La4HfZr3O14 (R-3m)

La4HfZr3O14 was built from La2Zr2O7 (Fd-3m) by replacing 25% of the Zr by Hf in an ordered pattern.

Method
The geometry is from PBE (420 eV cutoff) under symmetry constraints. Values from the machine-learned potential MACE-MPA-0 and r2SCAN follow a separate relaxation.

Computing times, on virtual CPUs of a shared Intel Xeon (Granite Rapids) server
Method | k-points | One run
PBE | 3×3×3 | 1.9 min on 1 CPU
r2SCAN | 3×3×3 | 74 s on 1 CPU
MACE-MPA-0 | n/a | 2.6 s on 1 CPU
One run is the wall time to compute the 22-atom cell from scratch, at fixed geometry with those k-points, plus any analysis of its bands, orbitals and charges, which differs between methods.

Structure
{"space_group": "R-3m (No. 166, hexagonal axes)", "abc_angstrom": [7.672, 7.672, 18.801], "angles": [90, 90, 120], "sites": [["O", "6c", 0, 0, 0.1251], ["O", "18h", 0.3909, 0.1954, 0.0276], ["O", "18h", 0.0596, 0.5298, 0.1104], ["Hf", "3b", 0, 0, 0.5], ["Zr", "9e", 0, 0.5, 0], ["La", "3a", 0, 0, 0], ["La", "9d", 0, 0.5, 0.5]]}

Properties
Property | Method and value
Band gap (eV) | PBE gives 4.02, r2SCAN gives 4.58
Formation energy (eV/atom) | PBE gives −3.504, MACE-MPA-0 gives −3.676, r2SCAN gives −3.816
Volume per atom (Å³) | PBE gives 14.52, MACE-MPA-0 gives 14.57, r2SCAN gives 14.33
Bulk modulus (GPa) | PBE gives 158, MACE-MPA-0 gives 166, r2SCAN gives 171
Harmonic-mean electron mass (m_e) | PBE gives 1.075, r2SCAN gives 1.099
Harmonic-mean hole mass (m_e) | PBE gives 0.91, r2SCAN gives 0.89

In PBE the gap is direct; the valence edge is mainly O p.

Experiment
The measured lattice constant a is 10.7944 Å (Wang, 2013; on samples of about this composition whose sites are disordered), while PBE gives 10.851 Å for the parent's cell size.

Stability
At 0 K, PBE finds no imaginary vibration at the zone centre.